Relaxed structures: Fe2Ni3Cu

In Fe2Ni3Cu, a fraction x of the Ni atoms was replaced by Pt. Every composition used one cell of 12 atoms with 6 of these sites, and the atoms and the lattice relaxed.

Fe2Pt3Cu (P4/mmm), spin-polarized, relaxed in PBEsol (VASP):
{"group": "P4/mmm", "cell": {"a": 2.709, "c": 10.91}, "sites": [["Cu", "1b", 0, 0, 0.5], ["Fe", "2g", 0, 0, 0.1688], ["Pt", "1c", 0.5, 0.5, 0], ["Pt", "2h", 0.5, 0.5, 0.3324]]}
